Relaxed structures: Li4MnCo3O8

The crystal structure of Li4MnCo3O8 was changed from P2/m to C2/m or R-3m. The composition was held, and the atoms and the lattice relaxed within each structure's symmetry.

Li4MnCo3O8 (P2/m), spin-polarized, relaxed in PBE:
{"group": "P2/m", "cell": {"a": 4.95, "b": 5.778, "c": 5.039, "beta": 108.93}, "sites": [["Co", "1d", 0.5, 0, 0], ["Co", "2i", 0, 0.2502, 0], ["Li", "1c", 0, 0, 0.5], ["Li", "1f", 0, 0.5, 0.5], ["Li", "2l", 0.5, 0.2441, 0.5], ["Mn", "1e", 0.5, 0.5, 0], ["O", "2m", 0.2225, 0, 0.2228], ["O", "2n", 0.2415, 0.5, 0.2152], ["O", "4o", 0.2517, 0.2657, 0.772]]}

Li4MnCo3O8 (C2/m), spin-polarized, relaxed in PBE:
{"group": "C2/m", "cell": {"a": 10.022, "b": 5.682, "c": 5.745, "beta": 124.34}, "sites": [["Co", "2d", 0, 0.5, 0.5], ["Co", "4f", 0.25, 0.25, 0.5], ["Li", "2a", 0, 0, 0], ["Li", "2b", 0, 0.5, 0], ["Li", "4e", 0.25, 0.25, 0], ["Mn", "2c", 0, 0, 0.5], ["O", "4i", 0.2365, 0.5, 0.7141], ["O", "4i", 0.245, 0.5, 0.2648], ["O", "8j", 0.0142, 0.2488, 0.2833]]}

Li4MnCo3O8 (R-3m), spin-polarized, unstable to distortion according to a learned potential, relaxed in PBE:
{"group": "R-3m", "cell": {"a": 5.722, "c": 14.099}, "sites": [["Co", "9e", 0, 0.5, 0], ["Li", "3b", 0, 0, 0.5], ["Li", "9d", 0, 0.5, 0.5], ["Mn", "3a", 0, 0, 0], ["O", "6c", 0, 0, 0.2597], ["O", "18h", 0.0006, 0.5003, 0.7394]]}
